Relaxed structures: TiSn2Se6

In TiSn2Se6, every Ti atom was replaced by Ge or Hf. Each began in the structure of TiSn2Se6, and the atoms and the lattice relaxed within its symmetry.

TiSn2Se6 (C2/m), relaxed in vdW-DF-cx (VASP):
{"group": "C2/m", "cell": {"a": 13.429, "b": 3.728, "c": 8.955, "beta": 103.0}, "sites": [["Se", "4i", 0.017, 0.5, 0.2933], ["Se", "4i", 0.1361, 0, 0.0152], ["Se", "4i", 0.1847, 0, 0.6431], ["Sn", "4i", 0.1669, 0, 0.3284], ["Ti", "2b", 0, 0.5, 0]]}

TiSn2Se6 (C2/m), relaxed in SCAN+rVV10 (VASP):
{"group": "C2/m", "cell": {"a": 13.885, "b": 3.745, "c": 9.091, "beta": 105.67}, "sites": [["Se", "4i", 0.0239, 0.5, 0.2935], ["Se", "4i", 0.1322, 0, 0.0186], ["Se", "4i", 0.1901, 0, 0.6385], ["Sn", "4i", 0.1673, 0, 0.3265], ["Ti", "2b", 0, 0.5, 0]]}

GeSn2Se6 (C2/m), relaxed in r2SCAN+rVV10 (our DFT code):
{"group": "C2/m", "cell": {"a": 14.046, "b": 3.752, "c": 9.012, "beta": 106.26}, "sites": [["Ge", "2b", 0, 0.5, 0], ["Se", "4i", 0.0241, 0.5, 0.2936], ["Se", "4i", 0.1319, 0, 0.0204], ["Se", "4i", 0.1914, 0, 0.6395], ["Sn", "4i", 0.1664, 0, 0.3294]]}

GeSn2Se6 (C2/m), relaxed in vdW-DF-cx (VASP):
{"group": "C2/m", "cell": {"a": 13.706, "b": 3.767, "c": 8.888, "beta": 104.4}, "sites": [["Ge", "2b", 0, 0.5, 0], ["Se", "4i", 0.02, 0.5, 0.299], ["Se", "4i", 0.1361, 0, 0.0173], ["Se", "4i", 0.1881, 0, 0.644], ["Sn", "4i", 0.166, 0, 0.3302]]}

GeSn2Se6 (C2/m), relaxed in SCAN+rVV10 (VASP):
{"group": "C2/m", "cell": {"a": 14.1, "b": 3.759, "c": 9.038, "beta": 106.44}, "sites": [["Ge", "2b", 0, 0.5, 0], ["Se", "4i", 0.0256, 0.5, 0.2931], ["Se", "4i", 0.1319, 0, 0.0195], ["Se", "4i", 0.1905, 0, 0.6379], ["Sn", "4i", 0.1677, 0, 0.3279]]}

HfSn2Se6 (C2/m), relaxed in vdW-DF-cx (VASP):
{"group": "C2/m", "cell": {"a": 13.743, "b": 3.788, "c": 9.111, "beta": 104.65}, "sites": [["Hf", "2b", 0, 0.5, 0], ["Se", "4i", 0.0203, 0.5, 0.3029], ["Se", "4i", 0.1405, 0, 0.0216], ["Se", "4i", 0.1902, 0, 0.6421], ["Sn", "4i", 0.1652, 0, 0.3319]]}

HfSn2Se6 (C2/m), relaxed in SCAN+rVV10 (VASP):
{"group": "C2/m", "cell": {"a": 14.107, "b": 3.793, "c": 9.209, "beta": 106.02}, "sites": [["Hf", "2b", 0, 0.5, 0], ["Se", "4i", 0.0241, 0.5, 0.3013], ["Se", "4i", 0.1367, 0, 0.0259], ["Se", "4i", 0.1954, 0, 0.6398], ["Sn", "4i", 0.1642, 0, 0.3326]]}

HfSn2Se6 (C2/m), held on the lattice of TiSn2Se6, relaxed in r2SCAN+rVV10 (our DFT code):
{"group": "C2/m", "cell": {"a": 13.882, "b": 3.74, "c": 9.08, "beta": 105.69}, "sites": [["Hf", "2b", 0, 0.5, 0], ["Se", "4i", 0.0233, 0.5, 0.3045], ["Se", "4i", 0.1401, 0, 0.0238], ["Se", "4i", 0.1924, 0, 0.641], ["Sn", "4i", 0.1654, 0, 0.332]]}

HfSn2Se6 (C2/m), held on the lattice of TiSn2Se6, relaxed in rVV10 (our DFT code):
{"group": "C2/m", "cell": {"a": 13.518, "b": 3.831, "c": 9.126, "beta": 101.96}, "sites": [["Hf", "2b", 0, 0.5, 0], ["Se", "4i", 0.0169, 0.5, 0.304], ["Se", "4i", 0.1426, 0, 0.0186], ["Se", "4i", 0.1863, 0, 0.6453], ["Sn", "4i", 0.1656, 0, 0.3325]]}

HfSn2Se6 (C2/m), held on the lattice of TiSn2Se6, relaxed in vdW-DF-cx (VASP):
{"group": "C2/m", "cell": {"a": 13.43, "b": 3.727, "c": 8.959, "beta": 103.0}, "sites": [["Hf", "2b", 0, 0.5, 0], ["Se", "4i", 0.0172, 0.5, 0.3054], ["Se", "4i", 0.1435, 0, 0.0184], ["Se", "4i", 0.187, 0, 0.6454], ["Sn", "4i", 0.1652, 0, 0.332]]}

HfSn2Se6 (C2/m), held on the lattice of TiSn2Se6, relaxed in SCAN+rVV10 (VASP):
{"group": "C2/m", "cell": {"a": 13.892, "b": 3.744, "c": 9.1, "beta": 105.74}, "sites": [["Hf", "2b", 0, 0.5, 0], ["Se", "4i", 0.0229, 0.5, 0.3032], ["Se", "4i", 0.1391, 0, 0.0241], ["Se", "4i", 0.1925, 0, 0.6409], ["Sn", "4i", 0.1653, 0, 0.3328]]}
